Relaxed structures: K2BrClF2

In K2BrClF2, a fraction x of the Br atoms was replaced by I. Every composition used one cell of 12 atoms with 2 of these sites, and the atoms and the lattice relaxed.

K2BrClF2 (Fmm2), relaxed in HSE06 (VASP):
{"group": "Fmm2", "cell": {"a": 5.431, "b": 5.432, "c": 19.491}, "sites": [["Br", "4a", 0, 0, 0.6143], ["Cl", "4a", 0, 0, 0.7264], ["F", "4a", 0, 0, 0.4943], ["F", "4a", 0, 0, 0.8672], ["K", "4a", 0, 0, 0.3489], ["K", "4a", 0, 0, 0.9973]]}

K2BrClF2 (started in Fmm2), relaxed in PBEsol (GPAW):
{"group": "I4mm", "cell": {"a": 3.794, "c": 18.808}, "sites": [["Br", "2a", 0, 0, 0.6137], ["Cl", "2a", 0, 0, 0.733], ["F", "2a", 0, 0, 0.4908], ["F", "2a", 0, 0, 0.8665], ["K", "2a", 0, 0, 0.3444], ["K", "2a", 0, 0, 0]]}

K2BrClF2 (started in Fmm2), relaxed in r2SCAN (VASP):
{"group": "I4mm", "cell": {"a": 3.797, "c": 19.015}, "sites": [["Br", "2a", 0, 0, 0.6142], ["Cl", "2a", 0, 0, 0.7312], ["F", "2a", 0, 0, 0.4907], ["F", "2a", 0, 0, 0.8668], ["K", "2a", 0, 0, 0.3461], ["K", "2a", 0, 0, 0.9994]]}

K4IBrCl2F4 (Amm2), relaxed in HSE06 (VASP):
{"group": "Amm2", "cell": {"a": 5.413, "b": 5.419, "c": 20.67}, "sites": [["Br", "2a", 0, 0, 0.5986], ["Cl", "2a", 0, 0, 0.7041], ["Cl", "2b", 0.5, 0, 0.2415], ["F", "2a", 0, 0, 0.4876], ["F", "2a", 0, 0, 0.8663], ["F", "2b", 0.5, 0, 0.0126], ["F", "2b", 0.5, 0, 0.3781], ["I", "2b", 0.5, 0, 0.1259], ["K", "2a", 0, 0, 0.3524], ["K", "2a", 0, 0, 0.9901], ["K", "2b", 0.5, 0, 0.4984], ["K", "2b", 0.5, 0, 0.8413]]}

K4IBrCl2F4 (Amm2), relaxed in PBEsol (GPAW):
{"group": "Amm2", "cell": {"a": 5.395, "b": 5.405, "c": 19.391}, "sites": [["Br", "2a", 0, 0, 0.6079], ["Cl", "2a", 0, 0, 0.7236], ["Cl", "2b", 0.5, 0, 0.242], ["F", "2a", 0, 0, 0.4903], ["F", "2a", 0, 0, 0.8633], ["F", "2b", 0.5, 0, 0.3747], ["F", "2b", 0.5, 0, 0.9952], ["I", "2b", 0.5, 0, 0.1173], ["K", "2a", 0, 0, 0.3451], ["K", "2a", 0, 0, 0.9929], ["K", "2b", 0.5, 0, 0.5007], ["K", "2b", 0.5, 0, 0.8438]]}

K2IClF2 (I4mm), relaxed in HSE06 (VASP):
{"group": "I4mm", "cell": {"a": 3.926, "c": 20.351}, "sites": [["Cl", "2a", 0, 0, 0.7289], ["F", "2a", 0, 0, 0.4966], ["F", "2a", 0, 0, 0.8717], ["I", "2a", 0, 0, 0.6119], ["K", "2a", 0, 0, 0.346], ["K", "2a", 0, 0, 0.9934]]}

K2IClF2 (started in I4mm), relaxed in PBEsol (GPAW):
{"group": "Fmm2", "cell": {"a": 5.478, "b": 5.48, "c": 19.737}, "sites": [["Cl", "4a", 0, 0, 0.2651], ["F", "4a", 0, 0, 0.1295], ["F", "4a", 0, 0, 0.5072], ["I", "4a", 0, 0, 0.3879], ["K", "4a", 0, 0, 0.0055], ["K", "4a", 0, 0, 0.6563]]}

K2IClF2 (I4mm), relaxed in r2SCAN (VASP):
{"group": "I4mm", "cell": {"a": 3.892, "c": 19.903}, "sites": [["Cl", "2a", 0, 0, 0.7329], ["F", "2a", 0, 0, 0.4927], ["F", "2a", 0, 0, 0.8709], ["I", "2a", 0, 0, 0.6119], ["K", "2a", 0, 0, 0.3455], ["K", "2a", 0, 0, 0.9945]]}
